Crystal record: V5Ru (P4/mmm)

This crystal was derived from Nb5Ru (P4/mmm) by replacing Nb by V.

Structure relaxed by r2SCAN in the program VASP. Also run on that structure: RPA@r2SCAN (VASP). Relaxed separately: PBEsol (GPAW) and the machine-learned potential SevenNet-0.

Computing times, on virtual CPUs of a shared AMD EPYC server
Method | k-points | One run
r2SCAN (VASP) | 12×12×4 | not given
r2SCAN (GPAW) | 12×12×4 | 3.2 min on 8 CPUs
PBEsol (GPAW) | 12×12×4 | 2.7 min on 2 CPUs
SCAN (VASP) | 12×12×4 | not given
RPA@r2SCAN (VASP) | n/a | not given
SevenNet-0 | n/a | under 1 s on 1 CPU
One run is the wall time to compute the 6-atom cell from scratch, at fixed geometry with those k-points, plus any analysis of its bands, orbitals and charges, which differs between methods. The RPA's time for a cell covers about twenty starts of its program, on the primitive cell and several k-meshes, which count as one run.

The RPA's numerical error is about 5 meV per atom in a crystal with a clear gap and 15 in one without, or at times three times that, so it doesn't resolve smaller differences. The density of states is a broadened average over interpolated bands, and can be 20% or more from the value at the Fermi level itself.

The crystal is tetragonal (P4/mmm). Its primitive cell in fractional coordinates:
a, b, c = 2.973, 2.973, 8.98 Å; α, β, γ = 90°, 90°, 90°
V 0 0 0
V 0 0 0.3311
V 0 0 0.6689
V 0.5 0.5 0.1654
V 0.5 0.5 0.8346
Ru 0.5 0.5 0.5

Formation energy (eV/atom): r2SCAN gives −0.232, PBEsol gives −0.195, RPA@r2SCAN gives −0.213, SevenNet-0 gives −0.168
Volume per atom (Å³): r2SCAN gives 13.23, PBEsol gives 13.00, SevenNet-0 gives 13.49
Bulk modulus (GPa): PBEsol gives 225, SevenNet-0 gives 201
Density of states at E_F (states/eV per atom): r2SCAN gives 0.91, PBEsol gives 0.92
Shear modulus (GPa): PBEsol gives 82, SevenNet-0 gives 32
Debye temperature from elasticity (K): PBEsol gives 468, SevenNet-0 gives 298
Highest phonon at Γ (cm⁻¹): PBEsol gives 321, SevenNet-0 gives 267

It has no band gap in r2SCAN, and the states at the Fermi level are mainly V d.

At 0 K, PBEsol finds no imaginary vibration at the zone centre.